Relaxed structures: BaPdAg2Ga4

Films of BaPdAg2Ga4 with (10-10) faces were cut to different thicknesses. Each has the bulk's composition, and bare surfaces. Indices refer to the conventional cell of the ordered crystal (R-3m). The in-plane lattice was held at the bulk's, and all atoms relaxed.

BaPdAg2Ga4 (R-3m), relaxed in r2SCAN+D3(BJ)-ATM:
{"group": "R-3m", "cell": {"a": 4.387, "c": 29.404}, "sites": [["Ag", "6c", 0, 0, 0.2324], ["Ba", "3a", 0, 0, 0], ["Ga", "6c", 0, 0, 0.1341], ["Ga", "6c", 0, 0, 0.4094], ["Pd", "3b", 0, 0, 0.5]]}

The (10-10) surface of BaPdAg2Ga4 (R-3m), 3.8 Å film, relaxed in r2SCAN:
24
Lattice="4.4054 0 0 0 29.5714 0 0 0 15.5274" pbc="T T F"
Ga 2.203 26.954 5.45
Ag 2.203 3.87 6.162
Pd 2.203 24.554 6.224
Ga 0 23.348 6.282
Ga 2.203 21.949 6.477
Ag 0 26.336 6.561
Ag 2.203 16.196 6.789
Ga 2.203 6.457 6.873
Ga 2.203 13.554 7.249
Ga 0 2.453 7.4
Ba 2.203 29.48 7.547
Pd 0 4.929 7.764
Ba 0 19.714 7.764
Ba 2.203 9.949 7.98
Ga 0 7.404 8.127
Ga 2.203 25.874 8.278
Ga 2.203 3.4 8.654
Ag 2.203 23.232 8.738
Ag 0 13.093 8.967
Ga 2.203 17.48 9.05
Ga 0 16.08 9.246
Pd 2.203 14.875 9.303
Ag 2.203 5.987 9.365
Ga 2.203 12.475 10.077

The (10-10) surface of BaPdAg2Ga4 (R-3m), 3.8 Å film, relaxed in PBEsol:
24
Lattice="4.376 0 0 0 29.1223 0 0 0 15.5274" pbc="T T F"
Ga 2.188 26.584 5.468
Ag 2.188 3.772 6.181
Pd 2.188 24.213 6.24
Ga 2.188 21.583 6.44
Ga 0 23.047 6.395
Ag 0 26.017 6.684
Ag 2.188 16.002 6.828
Ga 2.188 6.347 6.857
Ga 2.188 13.361 7.172
Ga 0 2.397 7.293
Ba 2.188 29.011 7.622
Pd 0 4.854 7.764
Ba 0 19.415 7.764
Ba 2.188 9.818 7.906
Ga 0 7.31 8.234
Ga 2.188 25.469 8.355
Ga 2.188 3.36 8.671
Ag 2.188 22.828 8.699
Ag 0 12.812 8.843
Ga 0 15.783 9.132
Ga 2.188 17.247 9.087
Ag 2.188 5.935 9.346
Pd 2.188 14.617 9.288
Ga 2.188 12.246 10.059

The (10-10) surface of BaPdAg2Ga4 (R-3m), 3.8 Å film, relaxed in r2SCAN+D3(BJ)-ATM:
24
Lattice="4.3875 0 0 0 29.4034 0 0 0 15.5274" pbc="T T F"
Ga 2.194 26.813 5.422
Ag 2.194 3.837 6.158
Pd 2.194 24.428 6.213
Ga 0 23.218 6.27
Ga 2.194 21.815 6.439
Ag 0 26.223 6.588
Ag 2.194 16.133 6.815
Ga 2.194 6.421 6.875
Ga 2.194 13.494 7.232
Ga 0 2.427 7.381
Ba 2.194 29.289 7.571
Pd 0 4.901 7.764
Ba 0 19.602 7.764
Ba 2.194 9.916 7.957
Ga 0 7.374 8.146
Ga 2.194 25.711 8.296
Ga 2.194 3.38 8.653
Ag 2.194 23.071 8.712
Ag 0 12.982 8.939
Ga 2.194 17.39 9.088
Pd 2.194 14.777 9.314
Ga 0 15.987 9.257
Ag 2.194 5.964 9.369
Ga 2.194 12.392 10.105

The (10-10) surface of BaPdAg2Ga4 (R-3m), 5.1 Å film, relaxed in r2SCAN:
32
Lattice="4.4054 0 0 0 29.5714 0 0 0 16.7911" pbc="T T F"
Ga 2.203 26.671 5.969
Ag 2.203 3.512 6.305
Ga 2.203 6.206 6.458
Ba 2.203 10.047 6.515
Ga 0 2.402 6.954
Ga 2.203 22.106 7.008
Ga 0 23.479 7.02
Pd 0 5.114 7.086
Ga 2.203 13.868 7.117
Ag 0 26.626 7.219
Ag 2.203 16.678 7.328
Ga 0 7.672 7.487
Pd 2.203 24.716 7.466
Ag 0 12.496 7.688
Ga 0 15.346 7.82
Ba 0 19.74 8.436
Ba 2.203 29.546 8.355
Ga 2.203 4.368 8.971
Ag 2.203 7.218 9.103
Ga 2.203 12.043 9.304
Pd 0 24.57 9.325
Ag 0 3.036 9.463
Ag 2.203 22.66 9.572
Ga 0 5.846 9.674
Pd 2.203 14.601 9.705
Ga 2.203 17.312 9.837
Ga 2.203 25.807 9.771
Ga 0 27.179 9.783
Ba 0 9.668 10.276
Ga 0 13.508 10.333
Ag 0 16.203 10.486
Ga 0 22.614 10.822

The (10-10) surface of BaPdAg2Ga4 (R-3m), 5.1 Å film, relaxed in PBEsol:
32
Lattice="4.376 0 0 0 29.1223 0 0 0 16.7911" pbc="T T F"
Ga 2.188 26.341 6.024
Ag 2.188 3.433 6.305
Ga 2.188 6.116 6.458
Ba 2.188 9.913 6.555
Ga 0 2.318 6.95
Ga 2.188 21.743 6.981
Ga 0 23.136 7.001
Pd 0 5.016 7.09
Ga 2.188 13.678 7.098
Ag 2.188 16.451 7.342
Ag 0 26.223 7.254
Ga 0 7.565 7.485
Pd 2.188 24.348 7.474
Ag 0 12.317 7.704
Ga 0 15.146 7.869
Ba 0 19.444 8.401
Ba 2.188 29.093 8.39
Ga 2.188 4.269 8.922
Ag 2.188 7.098 9.087
Ga 2.188 11.849 9.306
Pd 0 24.189 9.317
Ag 0 2.964 9.449
Ag 2.188 22.314 9.537
Ga 0 5.737 9.693
Pd 2.188 14.399 9.701
Ga 2.188 17.097 9.841
Ga 2.188 25.401 9.79
Ga 0 26.794 9.81
Ba 0 9.502 10.236
Ga 0 13.299 10.333
Ag 0 15.981 10.486
Ga 0 22.196 10.767

The (10-10) surface of BaPdAg2Ga4 (R-3m), 5.1 Å film, relaxed in r2SCAN+D3(BJ)-ATM:
32
Lattice="4.3875 0 0 0 29.4034 0 0 0 16.7911" pbc="T T F"
Ga 2.194 26.532 5.969
Ag 2.194 3.483 6.286
Ga 2.194 6.177 6.454
Ba 2.194 9.994 6.508
Ga 0 2.365 6.94
Ga 2.194 21.973 6.991
Ga 0 23.34 7.016
Pd 0 5.076 7.087
Ga 2.194 13.799 7.114
Ag 0 26.483 7.235
Ag 2.194 16.602 7.344
Ga 0 7.631 7.489
Pd 2.194 24.58 7.468
Ag 0 12.425 7.692
Ga 0 15.266 7.843
Ba 0 19.628 8.425
Ba 2.194 29.378 8.366
Ga 2.194 4.336 8.948
Ag 2.194 7.177 9.099
Ga 2.194 11.971 9.302
Pd 0 24.426 9.323
Ag 0 3 9.447
Ag 2.194 22.523 9.556
Ga 0 5.803 9.677
Pd 2.194 14.526 9.704
Ga 2.194 25.665 9.775
Ga 0 27.033 9.8
Ga 2.194 17.237 9.851
Ba 0 9.608 10.283
Ga 0 13.425 10.337
Ag 0 16.119 10.505
Ga 0 22.474 10.822

The (10-10) surface of BaPdAg2Ga4 (R-3m), 6.3 Å film, relaxed in r2SCAN:
40
Lattice="4.4054 0 0 0 29.5714 0 0 0 18.0548" pbc="T T F"
Ga 2.203 22.142 5.862
Ag 2.203 16.241 6.443
Ga 2.203 26.959 6.514
Ag 2.203 3.495 6.611
Ga 2.203 13.542 6.632
Pd 2.203 24.45 6.735
Ba 2.203 9.958 6.769
Ga 2.203 6.277 6.986
Ba 0 19.502 7.157
Ga 0 2.48 7.65
Ga 0 15.464 7.721
Ga 0 23.5 7.7
Pd 0 5.126 7.789
Ag 0 26.418 7.786
Ga 0 7.716 7.941
Ag 0 12.62 7.901
Ag 2.203 21.989 8.518
Ga 2.203 17.426 8.766
Ba 2.203 0 9.027
Ga 2.203 4.242 9.031
Pd 2.203 14.786 9.027
Ga 2.203 25.329 9.024
Ga 2.203 12.146 9.289
Ag 2.203 7.582 9.536
Ga 0 21.856 10.114
Ag 0 16.951 10.154
Ag 0 3.154 10.269
Ga 0 14.107 10.334
Pd 0 24.446 10.265
Ga 0 6.072 10.355
Ga 0 27.091 10.405
Ba 0 10.07 10.897
Ga 2.203 23.295 11.069
Pd 2.203 5.121 11.32
Ba 2.203 19.614 11.286
Ga 2.203 16.029 11.423
Ag 2.203 26.076 11.444
Ga 2.203 2.612 11.541
Ag 2.203 13.331 11.611
Ga 2.203 7.429 12.193

The (10-10) surface of BaPdAg2Ga4 (R-3m), 6.3 Å film, relaxed in PBEsol:
40
Lattice="4.376 0 0 0 29.1223 0 0 0 18.0548" pbc="T T F"
Ga 2.188 21.788 5.862
Ag 2.188 16.032 6.451
Ga 2.188 26.623 6.534
Ag 2.188 3.454 6.649
Ga 2.188 13.358 6.621
Pd 2.188 24.112 6.701
Ba 2.188 9.815 6.792
Ga 2.188 6.209 6.963
Ba 0 19.223 7.193
Ga 0 23.138 7.648
Ga 0 2.43 7.664
Ga 0 15.246 7.708
Pd 0 5.071 7.789
Ag 0 25.994 7.775
Ag 0 12.44 7.912
Ga 0 7.653 7.989
Ag 2.188 21.707 8.526
Ga 2.188 17.191 8.767
Ba 2.188 0 9.027
Ga 2.188 4.225 9.047
Pd 2.188 14.561 9.027
Ga 2.188 24.897 9.008
Ga 2.188 11.932 9.288
Ag 2.188 7.415 9.529
Ag 0 16.683 10.143
Ga 0 21.47 10.065
Ag 0 3.128 10.279
Ga 0 13.877 10.347
Pd 0 24.051 10.266
Ga 0 5.984 10.407
Ga 0 26.692 10.391
Ba 0 9.899 10.862
Ga 2.188 22.914 11.092
Ba 2.188 19.307 11.262
Pd 2.188 5.011 11.354
Ga 2.188 15.764 11.433
Ag 2.188 25.668 11.406
Ga 2.188 2.499 11.521
Ag 2.188 13.091 11.604
Ga 2.188 7.335 12.192

The (10-10) surface of BaPdAg2Ga4 (R-3m), 6.3 Å film, relaxed in r2SCAN+D3(BJ)-ATM:
40
Lattice="4.3875 0 0 0 29.4034 0 0 0 18.0548" pbc="T T F"
Ga 2.194 22.021 5.867
Ag 2.194 16.168 6.44
Ga 2.194 26.836 6.511
Ag 2.194 3.475 6.605
Ga 2.194 13.48 6.623
Pd 2.194 24.33 6.735
Ba 2.194 9.909 6.762
Ga 2.194 6.247 6.983
Ba 0 19.395 7.152
Ga 0 2.455 7.646
Ga 0 15.384 7.716
Ga 0 23.371 7.7
Pd 0 5.099 7.789
Ag 0 26.28 7.789
Ga 0 7.686 7.947
Ag 0 12.559 7.909
Ag 2.194 21.871 8.522
Ga 2.194 17.34 8.763
Ba 2.194 0 9.027
Ga 2.194 4.209 9.028
Pd 2.194 14.702 9.027
Ga 2.194 25.194 9.027
Ga 2.194 12.064 9.292
Ag 2.194 7.533 9.533
Ag 0 16.844 10.146
Ga 0 21.717 10.108
Ag 0 3.124 10.265
Ga 0 14.02 10.338
Pd 0 24.305 10.265
Ga 0 6.032 10.355
Ga 0 26.948 10.409
Ba 0 10.008 10.902
Ga 2.194 23.157 11.072
Pd 2.194 5.074 11.32
Ba 2.194 19.494 11.292
Ga 2.194 15.923 11.432
Ag 2.194 25.928 11.449
Ga 2.194 2.568 11.544
Ag 2.194 13.235 11.615
Ga 2.194 7.382 12.187
